Crystal record: Ga3AlSbP3 (Pm)

This crystal was built from Ga3AlAs4 (Pm; itself made from GaAs by substitution) by replacing 25% of the As by Sb in an ordered pattern, then replacing As by P.

Our DFT code relaxed the cell in r2SCAN, with our DFT code's soft PAW datasets, plane waves to 500 eV, Gaussian smearing of 0.1 eV. A copy was also relaxed with the hybrid HSE06 (our DFT code) and PBEsol (our DFT code).

Computing times, on virtual CPUs of a shared Intel Xeon server
Method | k-points | One run
r2SCAN (our DFT code) | 4×6×4 | 2.8 min on 1 CPU
r2SCAN (VASP) | 4×6×4 | not given
PBEsol (our DFT code) | 4×6×4 | 87 s on 1 CPU
r2SCAN+rVV10 (our DFT code) | 4×6×4 | 2.5 min on 4 CPUs
MS-PBEl (VASP) | 4×6×4 | not given
HSE06 (our DFT code) | 4×6×4 | 4.1 min on 2 CPUs
HISS (our DFT code) | 4×6×4 | 4.1 min on 2 CPUs
One run is the wall time to compute the 8-atom cell from scratch, at fixed geometry with those k-points, plus any analysis of its bands, orbitals and charges, which differs between methods.

Spin-orbit coupling is left out of the properties listed below, though the crystal holds Sb. The formation energy's elemental references include orthorhombic P. The hardness isn't simulated, but is estimated as 0.151 times the shear modulus, by Teter's empirical rule. In tests on known covalent crystals, that was typically within 20% of the measured hardness, and at times 50% off. It leaves out the hardening of real samples by alloying, dopants and other defects.

Monoclinic, Pm (No. 6), with a = 6.538 Å, b = 3.965 Å, c = 6.873 Å, β = 90.0°
Al 1b (0.006, 1/2, 0.666)
Ga 1a (0.971, 0, 0.165), 1b (0.512, 1/2, 0.356), 1a (0.511, 0, 0.813)
Sb 1a (0.370, 0, 0.165)
P 1b (0.872, 1/2, 0.339), 1b (0.376, 1/2, 0.669), 1a (0.877, 0, 0.826)

Property | r2SCAN | HSE06 | PBEsol
Band gap (eV) | 0.64 | 0.99 | 0.28
Formation energy (eV/atom) | −0.441 | −0.439 | −0.320
Volume per atom (Å³) | 22.27 | 22.35 | 22.08
Bulk modulus (GPa) | n/a | n/a | 75
Vickers hardness estimate (GPa) | n/a | n/a | 6.4

In r2SCAN the gap is nearly direct.

At 0 K, r2SCAN finds no imaginary vibration at the zone centre.